Relaxed structures: Ti3GaC

In Ti3GaC, a fraction x of the C atoms was replaced by B. Every composition used one cell of 10 atoms with 2 of these sites, and the atoms and the lattice relaxed.

Ti3GaC (Cmcm), relaxed in HSE12:
{"group": "Cmcm", "cell": {"a": 3.104, "b": 10.651, "c": 8.363}, "sites": [["C", "4a", 0, 0, 0], ["Ga", "4c", 0, 0.2507, 0.25], ["Ti", "4c", 0, 0.0379, 0.75], ["Ti", "8f", 0, 0.3725, 0.5392]]}

Ti6Ga2BC (C2/m), relaxed in PBEsol:
{"group": "C2/m", "cell": {"a": 10.543, "b": 3.156, "c": 8.474, "beta": 90.22}, "sites": [["B", "2a", 0, 0, 0], ["C", "2c", 0, 0, 0.5], ["Ga", "4i", 0.2489, 0, 0.7467], ["Ti", "4i", 0.0394, 0, 0.2544], ["Ti", "4i", 0.1285, 0.5, 0.5371], ["Ti", "4i", 0.1347, 0.5, 0.9577]]}

Ti6Ga2BC (C2/m), relaxed in HSE12:
{"group": "C2/m", "cell": {"a": 10.669, "b": 3.14, "c": 8.486, "beta": 90.17}, "sites": [["B", "2a", 0, 0, 0], ["C", "2c", 0, 0, 0.5], ["Ga", "4i", 0.2492, 0, 0.7465], ["Ti", "4i", 0.0362, 0, 0.2541], ["Ti", "4i", 0.128, 0.5, 0.5347], ["Ti", "4i", 0.1335, 0.5, 0.9593]]}

Ti6Ga2BC (C2/m), relaxed in HSE06:
{"group": "C2/m", "cell": {"a": 10.679, "b": 3.149, "c": 8.498, "beta": 90.18}, "sites": [["B", "2a", 0, 0, 0], ["C", "2c", 0, 0, 0.5], ["Ga", "4i", 0.2493, 0, 0.7465], ["Ti", "4i", 0.0367, 0, 0.2542], ["Ti", "4i", 0.1279, 0.5, 0.5352], ["Ti", "4i", 0.1334, 0.5, 0.9589]]}

Ti3GaB (Cmcm), relaxed in PBEsol:
{"group": "Cmcm", "cell": {"a": 3.242, "b": 10.337, "c": 8.593}, "sites": [["B", "4a", 0, 0, 0], ["Ga", "4c", 0, 0.2429, 0.25], ["Ti", "4c", 0, 0.0442, 0.75], ["Ti", "8f", 0, 0.364, 0.5402]]}

Ti3GaB (Cmcm), relaxed in HSE12:
{"group": "Cmcm", "cell": {"a": 3.191, "b": 10.652, "c": 8.6}, "sites": [["B", "4a", 0, 0, 0], ["Ga", "4c", 0, 0.246, 0.25], ["Ti", "4c", 0, 0.0379, 0.75], ["Ti", "8f", 0, 0.3668, 0.5374]]}

Ti3GaB (Cmcm), relaxed in HSE06:
{"group": "Cmcm", "cell": {"a": 3.205, "b": 10.637, "c": 8.611}, "sites": [["B", "4a", 0, 0, 0], ["Ga", "4c", 0, 0.2458, 0.25], ["Ti", "4c", 0, 0.0389, 0.75], ["Ti", "8f", 0, 0.3666, 0.5379]]}
